Relaxed structures: SrTiO3

In SrTiO3, one O atom in 24 was replaced by P or S. All runs used one cell of 40 atoms, in which the atoms and the lattice relaxed.

P substituting for O in SrTiO3 (Pm-3m), 1 in 24, spin-polarized, relaxed in PBEsol (VASP):
{"group": "P4/mmm", "cell": {"a": 7.789, "c": 8.111}, "sites": [["O", "1b", 0, 0, 0.5], ["O", "1c", 0.5, 0.5, 0], ["O", "1d", 0.5, 0.5, 0.5], ["O", "2e", 0, 0.5, 0.5], ["O", "2f", 0, 0.5, 0], ["O", "8s", 0, 0.2528, 0.267], ["O", "8t", 0.2516, 0.5, 0.248], ["P", "1a", 0, 0, 0], ["Sr", "4j", 0.2636, 0.2636, 0], ["Sr", "4k", 0.2523, 0.2523, 0.5], ["Ti", "2g", 0, 0, 0.2743], ["Ti", "2h", 0.5, 0.5, 0.2537], ["Ti", "4i", 0, 0.5, 0.2532]]}

S substituting for O in SrTiO3 (Pm-3m), 1 in 24, relaxed in PBEsol (VASP):
{"group": "P4/mmm", "cell": {"a": 7.779, "c": 8.084}, "sites": [["O", "1b", 0, 0, 0.5], ["O", "1c", 0.5, 0.5, 0], ["O", "1d", 0.5, 0.5, 0.5], ["O", "2e", 0, 0.5, 0.5], ["O", "2f", 0, 0.5, 0], ["O", "8s", 0, 0.252, 0.2676], ["O", "8t", 0.2512, 0.5, 0.2478], ["S", "1a", 0, 0, 0], ["Sr", "4j", 0.2605, 0.2605, 0], ["Sr", "4k", 0.2529, 0.2529, 0.5], ["Ti", "2g", 0, 0, 0.2741], ["Ti", "2h", 0.5, 0.5, 0.2519], ["Ti", "4i", 0, 0.5, 0.2537]]}
